Relaxed structures: Pd5SnTe2

In Pd5SnTe2, a fraction x of the Te atoms was replaced by Se. Every composition used one cell of 16 atoms with 4 of these sites, and the atoms and the lattice relaxed.

Pd5SnTe2 (Fmmm), relaxed in r2SCAN+D3(BJ) (VASP):
{"group": "Fmmm", "cell": {"a": 5.674, "b": 5.675, "c": 19.562}, "sites": [["Pd", "4a", 0, 0, 0], ["Pd", "16j", 0.25, 0.25, 0.1009], ["Sn", "4b", 0, 0, 0.5], ["Te", "8i", 0, 0, 0.1888]]}

Pd5SnTe2 (Fmmm), relaxed in rev-vdW-DF2 (VASP):
{"group": "Fmmm", "cell": {"a": 5.695, "b": 5.696, "c": 19.592}, "sites": [["Pd", "4a", 0, 0, 0], ["Pd", "16j", 0.25, 0.25, 0.1016], ["Sn", "4b", 0, 0, 0.5], ["Te", "8i", 0, 0, 0.1906]]}

Pd10Sn2Te3Se (Amm2), relaxed in rev-vdW-DF2 (VASP):
{"group": "Amm2", "cell": {"a": 5.681, "b": 5.681, "c": 19.321}, "sites": [["Pd", "2a", 0, 0, 0.0002], ["Pd", "2b", 0.5, 0, 0.4985], ["Pd", "8f", 0.2487, 0.2486, 0.896], ["Pd", "8f", 0.2505, 0.2496, 0.6027], ["Se", "2a", 0, 0, 0.816], ["Sn", "2a", 0, 0, 0.4991], ["Sn", "2b", 0.5, 0, 0.9993], ["Te", "2a", 0, 0, 0.1929], ["Te", "2b", 0.5, 0, 0.3062], ["Te", "2b", 0.5, 0, 0.6933]]}

Pd5SnTeSe (Cmmm), relaxed in rev-vdW-DF2 (VASP):
{"group": "Cmmm", "cell": {"a": 5.675, "b": 19.026, "c": 5.661}, "sites": [["Pd", "2a", 0, 0, 0], ["Pd", "2c", 0, 0.5, 0.5], ["Pd", "16r", 0.2491, 0.1052, 0.2493], ["Se", "4i", 0, 0.1862, 0], ["Sn", "2b", 0, 0.5, 0], ["Sn", "2d", 0, 0, 0.5], ["Te", "4j", 0, 0.3031, 0.5]]}

Pd10Sn2TeSe3 (Amm2), relaxed in rev-vdW-DF2 (VASP):
{"group": "Amm2", "cell": {"a": 5.655, "b": 5.655, "c": 18.633}, "sites": [["Pd", "2a", 0, 0, 0.9984], ["Pd", "2b", 0.5, 0, 0.5001], ["Pd", "8f", 0.249, 0.2488, 0.1071], ["Pd", "8f", 0.2503, 0.2496, 0.3916], ["Se", "2a", 0, 0, 0.1898], ["Se", "2a", 0, 0, 0.8091], ["Se", "2b", 0.5, 0, 0.3088], ["Sn", "2a", 0, 0, 0.4993], ["Sn", "2b", 0.5, 0, 0.999], ["Te", "2b", 0.5, 0, 0.7008]]}

Pd5SnSe2 (I4/mmm), relaxed in r2SCAN+D3(BJ) (VASP):
{"group": "I4/mmm", "cell": {"a": 3.977, "c": 18.164}, "sites": [["Pd", "2a", 0, 0, 0], ["Pd", "8g", 0, 0.5, 0.1099], ["Se", "4e", 0, 0, 0.1929], ["Sn", "2b", 0, 0, 0.5]]}

Pd5SnSe2 (I4/mmm), relaxed in rev-vdW-DF2 (VASP):
{"group": "I4/mmm", "cell": {"a": 3.991, "c": 18.243}, "sites": [["Pd", "2a", 0, 0, 0], ["Pd", "8g", 0, 0.5, 0.1103], ["Se", "4e", 0, 0, 0.1945], ["Sn", "2b", 0, 0, 0.5]]}
